Crystal record: PbZn2S2Se (I-4m2)

This crystal was built from CdZn2S2Se (I-4m2; itself made from ZnS by substitution) by replacing Cd by Pb.

Method
We optimised the atoms and lattice with plane-wave PBEsol in VASP, keeping the symmetry. We then ran the hybrid HSE06@PBE (GPAW) on the result. For comparison we relaxed it with the machine-learned potential PET-OMat-S.

Computing times, on virtual CPUs of a shared Intel Xeon server
Method | k-points | One run
PBEsol (VASP) | 7×7×7 | not given
HSE06@PBE (GPAW) | 4×4×4 | 18 min on 2 CPUs
PET-OMat-S | n/a | under 1 s on 1 CPU
One run is the wall time to compute the 6-atom cell from scratch, at fixed geometry with those k-points, plus any analysis of its bands, orbitals and charges, which differs between methods.

A machine-learned potential finds that this structure, once disturbed, distorts and gains at least 39 meV per atom. Spin-orbit coupling is left out of the properties listed below, though the crystal holds Pb. The formation energy's elemental references include the S8 molecule.

Structure
Tetragonal, I-4m2 (No. 119), with a = 4.014 Å, c = 18.382 Å
S 4f (1/2, 0, 0.1072)
Zn 4e (0, 0, 0.3258)
Se 2c (0, 1/2, 1/4)
Pb 2a (0, 0, 0)

Zn has 2 S at 2.35 and 2 Se at 2.44 Å; Pb has 4 S at 2.81 Å.

Stability
At 0 K, PBEsol finds it unstable against strain.

Properties
Band gap (eV): PBEsol gives 1.01, HSE06@PBE gives 1.69
Formation energy (eV/atom): PBEsol gives −0.527, PET-OMat-S gives −0.569
Volume per atom (Å³): PBEsol gives 24.68, PET-OMat-S gives 26.00
Harmonic-mean hole mass (m_e): PBEsol gives 0.39
Highest TO phonon at Γ (cm⁻¹): PBEsol gives 288, PET-OMat-S gives 276

In PBEsol the gap is indirect.